Relaxed structures: YSc2InN4

Films of YSc2InN4 with (100) faces were cut to different thicknesses. Each has the bulk's composition, and bare surfaces. The in-plane lattice was held at the bulk's, and all atoms relaxed.

The (100) surface of YSc2InN4 (I-4m2), 4.6 Å film, relaxed in PBEsol (VASP):
16
Lattice="4.6283 0 0 0 9.2408 0 0 0 15.3141" pbc="T T F"
Y 2.314 4.618 6.318
N 2.314 7.022 6.403
N 0 4.727 6.55
N 2.314 2.234 6.589
Sc 0 7.012 6.602
In 0 2.21 6.661
N 0 9.167 6.699
Sc 2.314 9.214 6.679
N 2.314 4.546 8.615
Sc 0 4.594 8.635
Sc 2.314 2.392 8.712
In 2.314 6.83 8.654
N 0 6.854 8.726
N 2.314 0.106 8.764
N 0 2.402 8.912
Y 0 9.239 8.996

The (100) surface of YSc2InN4 (I-4m2), 6.9 Å film, relaxed in PBEsol (VASP):
24
Lattice="4.6283 0 0 0 9.2408 0 0 0 17.6283" pbc="T T F"
In 0 2.254 6.541
Y 2.314 4.614 6.458
N 2.314 7.012 6.536
N 0 9.153 6.517
N 2.314 2.231 6.557
N 0 4.762 6.607
Sc 2.314 9.197 6.594
Sc 0 6.956 6.659
Y 0 0.055 8.814
N 2.314 0.125 8.814
Sc 2.314 2.337 8.814
N 0 2.39 8.814
N 2.314 4.512 8.814
Sc 0 4.583 8.814
N 0 6.89 8.814
In 2.314 6.88 8.814
N 0 4.762 11.021
Sc 0 6.956 10.97
Sc 2.314 9.197 11.035
N 2.314 2.231 11.072
In 0 2.254 11.087
N 2.314 7.012 11.092
N 0 9.153 11.111
Y 2.314 4.614 11.17

The (100) surface of YSc2InN4 (I-4m2), 9.3 Å film, relaxed in PBEsol (VASP):
32
Lattice="4.6283 0 0 0 9.2408 0 0 0 19.9424" pbc="T T F"
Y 2.314 4.606 6.403
N 2.314 7.013 6.49
In 0 2.226 6.587
N 2.314 2.225 6.561
N 0 4.738 6.605
Sc 0 6.984 6.646
N 0 9.155 6.571
Sc 2.314 9.218 6.624
N 2.314 4.515 8.714
Sc 0 4.596 8.741
N 2.314 0.129 8.792
Sc 2.314 2.318 8.812
N 0 6.876 8.808
In 2.314 6.914 8.756
Y 0 0.025 8.897
N 0 2.39 8.877
Y 2.314 4.645 11.045
N 2.314 2.255 11.135
Sc 0 6.938 11.13
N 2.314 7.01 11.065
In 0 2.293 11.187
N 0 4.749 11.151
N 0 9.136 11.228
Sc 2.314 9.217 11.202
N 2.314 0.118 13.338
Sc 2.314 2.364 13.296
Sc 0 4.598 13.319
N 2.314 4.534 13.371
N 0 6.845 13.381
In 2.314 6.846 13.355
N 0 2.392 13.453
Y 0 9.226 13.54

The (100) surface of YSc2InN4 (I-4m2), 11.6 Å film, relaxed in PBEsol (VASP):
40
Lattice="4.6283 0 0 0 9.2408 0 0 0 22.2565" pbc="T T F"
Y 2.314 4.607 6.429
N 2.314 7.011 6.512
N 0 9.153 6.539
In 0 2.242 6.571
N 2.314 2.225 6.566
N 0 4.746 6.611
Sc 2.314 9.206 6.604
Sc 0 6.967 6.652
N 2.314 0.116 8.811
Sc 2.314 2.329 8.817
N 0 2.392 8.849
N 2.314 4.519 8.757
Sc 0 4.606 8.779
N 0 6.873 8.813
In 2.314 6.898 8.788
Y 0 0.025 8.85
N 2.314 2.241 11.128
In 0 2.338 11.128
Y 2.314 4.626 11.128
N 0 4.749 11.128
Sc 0 6.918 11.128
N 2.314 7.006 11.128
N 0 9.124 11.128
Sc 2.314 9.227 11.128
Y 0 0.025 13.406
N 2.314 0.116 13.446
Sc 2.314 2.329 13.439
N 0 2.392 13.408
N 0 6.873 13.444
N 2.314 4.519 13.499
Sc 0 4.606 13.478
In 2.314 6.898 13.469
N 0 4.746 15.645
Sc 0 6.967 15.604
In 0 2.242 15.685
N 2.314 2.225 15.69
N 2.314 7.011 15.745
N 0 9.153 15.717
Sc 2.314 9.206 15.652
Y 2.314 4.607 15.828
